Crystal record: MnFePtCo9 (P3m1)

MnFePtCo9 was modelled from MnFePtNi9 (P3m1; itself made from Ni3Fe by substitution) by replacing Ni by Co.

Structure relaxed by PBEsol in the program VASP. Relaxed separately: the machine-learned potential MACE-MPA-0.

Computing times, on virtual CPUs of a shared server
Method | k-points | One run
PBEsol (VASP) | 8×8×5 | 2.7 min on 8 CPUs
MACE-MPA-0 | n/a | under 1 s on 1 CPU
One run is the wall time to compute the 12-atom cell from scratch, at fixed geometry with those k-points, plus any analysis of its bands, orbitals and charges, which differs between methods.

The density of states is a broadened average over interpolated bands, and can be 20% or more from the value at the Fermi level itself. The formation energy's elemental references include antiferromagnetic fcc Mn. The spins were started parallel, and another order may lie lower.

The crystal is trigonal (P3m1). Its primitive cell in extended XYZ format, in Å:
12
Lattice="-2.497 -4.325 0 4.994 0 0 0 0 6.1082" pbc="T T T"
Mn 0 -2.883 2.031
Fe 2.497 -1.442 4.068
Co 1.257 -2.157 6.095
Co 0 -1.449 4.054
Co 3.737 -2.157 6.095
Co -1.242 -3.6 4.054
Co 2.497 -2.868 2.066
Co 1.242 -3.6 4.054
Co 3.732 -0.729 2.066
Co 2.497 -0.01 6.095
Co 1.262 -0.729 2.066
Pt 0 0 0.013

Property | PBEsol | MACE-MPA-0
Formation energy (eV/atom) | 0.045 | 0.009
Spin moment per atom (μB) | 1.60 | n/a
Volume per atom (Å³) | 10.99 | 11.66
Bulk modulus (GPa) | n/a | 167
Density of states within 0.4 eV of E_F (states/eV per atom) | 1.36 | n/a

It has no band gap in PBEsol, and the states at the Fermi level are mainly Co d. Local-orbital PBE in the program CP2K has no result, as it didn't converge within the allowed steps.

At 0 K, MACE-MPA-0 finds no imaginary vibration in a supercell of 48 atoms. In PBEsol it is unstable against its elements.